Relaxed structures: WMoAl10

Hydrostatic pressure was applied to WMoAl10. The atoms and the lattice relaxed at each pressure.

WMoAl10 (P312), at 4 GPa, relaxed in PBE (Quantum ESPRESSO):
{"group": "P312", "cell": {"a": 4.858, "c": 8.801}, "sites": [["Al", "1a", 0, 0, 0], ["Al", "1b", 0, 0, 0.5], ["Al", "1d", "1/3", "2/3", 0.5], ["Al", "1e", "2/3", "1/3", 0], ["Al", "6l", 0.3373, 0.0002, 0.2495], ["Mo", "1c", "1/3", "2/3", 0], ["W", "1f", "2/3", "1/3", 0.5]]}

WMoAl10 (P312), at 8 GPa, relaxed in PBE (Quantum ESPRESSO):
{"group": "P312", "cell": {"a": 4.812, "c": 8.73}, "sites": [["Al", "1a", 0, 0, 0], ["Al", "1b", 0, 0, 0.5], ["Al", "1d", "1/3", "2/3", 0.5], ["Al", "1e", "2/3", "1/3", 0], ["Al", "6l", 0.3365, 0.0001, 0.2495], ["Mo", "1c", "1/3", "2/3", 0], ["W", "1f", "2/3", "1/3", 0.5]]}

WMoAl10 (P312), at 16 GPa, relaxed in PBE (Quantum ESPRESSO):
{"group": "P312", "cell": {"a": 4.735, "c": 8.606}, "sites": [["Al", "1a", 0, 0, 0], ["Al", "1b", 0, 0, 0.5], ["Al", "1d", "1/3", "2/3", 0.5], ["Al", "1e", "2/3", "1/3", 0], ["Al", "6l", 0, 0.3352, 0.2494], ["Mo", "1c", "1/3", "2/3", 0], ["W", "1f", "2/3", "1/3", 0.5]]}
